Relaxed structures: ZrTiPd14

One point defect at a time was put into ZrTiPd14: Pd vacancy (site 3 of 5); Ti-on-Pd antisite (site 3 of 5); Pd vacancy (site 5 of 5). The perfect cell has 32 atoms. Its lattice was held, and the atoms relaxed.

A neutral Pd vacancy (site 3 of 5) in ZrTiPd14 (P4/mmm), 32-atom cell, relaxed in r2SCAN:
{"group": "Fmmm", "cell": {"a": 11.118, "b": 11.118, "c": 15.744}, "sites": [["Pd", "4a", 0, 0, 0], ["Pd", "8e", 0.25, 0.25, 0], ["Pd", "8f", 0.25, 0.25, 0.25], ["Pd", "8g", 0.2481, 0, 0.5], ["Pd", "8h", 0, 0.2484, 0.5], ["Pd", "8i", 0, 0, 0.2515], ["Pd", "32p", 0.1256, 0.1232, 0.3742], ["Pd", "32p", 0.1263, 0.1235, 0.1272], ["Ti", "8d", 0.25, 0, 0.25], ["Zr", "8c", 0, 0.25, 0.25]]}

A neutral Pd vacancy (site 3 of 5) in ZrTiPd14 (P4/mmm), 32-atom cell, relaxed in PBEsol:
{"group": "Fmmm", "cell": {"a": 11.03, "b": 11.03, "c": 15.615}, "sites": [["Pd", "4a", 0, 0, 0], ["Pd", "8e", 0.25, 0.25, 0], ["Pd", "8f", 0.25, 0.25, 0.25], ["Pd", "8g", 0.2477, 0, 0.5], ["Pd", "8h", 0, 0.248, 0.5], ["Pd", "8i", 0, 0, 0.2512], ["Pd", "32p", 0.1255, 0.1232, 0.3747], ["Pd", "32p", 0.1263, 0.1236, 0.1265], ["Ti", "8d", 0.25, 0, 0.25], ["Zr", "8c", 0, 0.25, 0.25]]}

A neutral Ti-on-Pd antisite (site 3 of 5) in ZrTiPd14 (P4/mmm), 32-atom cell, relaxed in r2SCAN:
{"group": "Fmmm", "cell": {"a": 11.118, "b": 11.118, "c": 15.744}, "sites": [["Pd", "4a", 0, 0, 0], ["Pd", "8e", 0.25, 0.25, 0], ["Pd", "8f", 0.25, 0.25, 0.25], ["Pd", "8g", 0.2444, 0, 0.5], ["Pd", "8h", 0, 0.2444, 0.5], ["Pd", "8i", 0, 0, 0.2501], ["Pd", "32p", 0.1259, 0.1233, 0.374], ["Pd", "32p", 0.1261, 0.1234, 0.1264], ["Ti", "4b", 0, 0, 0.5], ["Ti", "8d", 0.25, 0, 0.25], ["Zr", "8c", 0, 0.25, 0.25]]}

A neutral Ti-on-Pd antisite (site 3 of 5) in ZrTiPd14 (P4/mmm), 32-atom cell, relaxed in PBEsol:
{"group": "Fmmm", "cell": {"a": 11.03, "b": 11.03, "c": 15.615}, "sites": [["Pd", "4a", 0, 0, 0], ["Pd", "8e", 0.25, 0.25, 0], ["Pd", "8f", 0.25, 0.25, 0.25], ["Pd", "8g", 0.2456, 0, 0.5], ["Pd", "8h", 0, 0.2456, 0.5], ["Pd", "8i", 0, 0, 0.2502], ["Pd", "32p", 0.126, 0.1235, 0.3745], ["Pd", "32p", 0.126, 0.1234, 0.126], ["Ti", "4b", 0, 0, 0.5], ["Ti", "8d", 0.25, 0, 0.25], ["Zr", "8c", 0, 0.25, 0.25]]}

A neutral Pd vacancy (site 5 of 5) in ZrTiPd14 (P4/mmm), 32-atom cell, relaxed in r2SCAN:
31
Lattice="-5.5592 5.5592 0 5.5592 5.5592 0 0 -5.5592 -7.8719" pbc="T T T"
Pd 0.041 -2.813 -7.853
Pd -2.813 0.041 -7.853
Zr 0.002 0.002 -7.86
Pd 2.783 -0.001 -7.859
Pd -0.001 2.783 -7.859
Zr -5.537 0.022 -7.811
Pd 1.424 -1.491 -5.952
Pd -1.402 -1.402 -5.964
Pd -1.491 1.424 -5.952
Pd 1.396 1.396 -5.946
Pd 4.183 1.408 -5.932
Pd -1.401 4.159 -5.92
Pd 1.408 4.183 -5.932
Pd -2.798 0.018 -3.964
Pd -0.012 -0.012 -3.956
Pd -5.542 2.761 -3.964
Pd -2.806 2.754 -3.952
Pd 0.016 5.575 -3.96
Pd 2.773 -0.006 -3.942
Pd -0.006 2.773 -3.942
Pd 2.789 2.789 -3.937
Pd -1.402 1.407 -1.922
Pd 1.403 1.403 -1.932
Pd -4.152 4.157 -1.922
Pd -1.405 4.155 -1.929
Pd 1.401 4.158 -1.93
Pd 4.164 4.164 -1.919
Pd -1.401 6.96 -1.93
Pd 1.404 6.963 -1.937
Ti -2.782 2.777 -0.015
Ti 2.799 2.799 -0.019

A neutral Pd vacancy (site 5 of 5) in ZrTiPd14 (P4/mmm), 32-atom cell, relaxed in PBEsol:
31
Lattice="-5.5148 5.5148 0 5.5148 5.5148 0 0 -5.5148 -7.8075" pbc="T T T"
Pd 0.029 -2.781 -7.793
Pd -2.781 0.029 -7.793
Zr 0.001 0.001 -7.798
Pd 2.763 -0.002 -7.795
Pd -0.002 2.763 -7.795
Zr -5.487 0.028 -7.741
Pd 1.408 -1.473 -5.892
Pd -1.389 -1.389 -5.9
Pd -1.473 1.408 -5.892
Pd 1.385 1.385 -5.889
Pd 4.148 1.398 -5.873
Pd -1.39 4.125 -5.864
Pd 1.398 4.148 -5.873
Pd -2.774 0.015 -3.929
Pd -0.01 -0.01 -3.92
Pd 2.751 -0.005 -3.912
Pd -5.499 2.74 -3.929
Pd -2.786 2.729 -3.923
Pd -0.005 2.751 -3.912
Pd 2.765 2.765 -3.903
Pd 0.018 5.533 -3.931
Pd -1.39 1.394 -1.918
Pd 1.391 1.391 -1.923
Pd -4.121 4.125 -1.918
Pd -1.392 4.122 -1.935
Pd 1.39 4.125 -1.924
Pd 4.131 4.131 -1.909
Pd -1.39 6.905 -1.924
Pd 1.392 6.907 -1.929
Ti -2.759 2.756 -0.011
Ti 2.77 2.77 -0.007
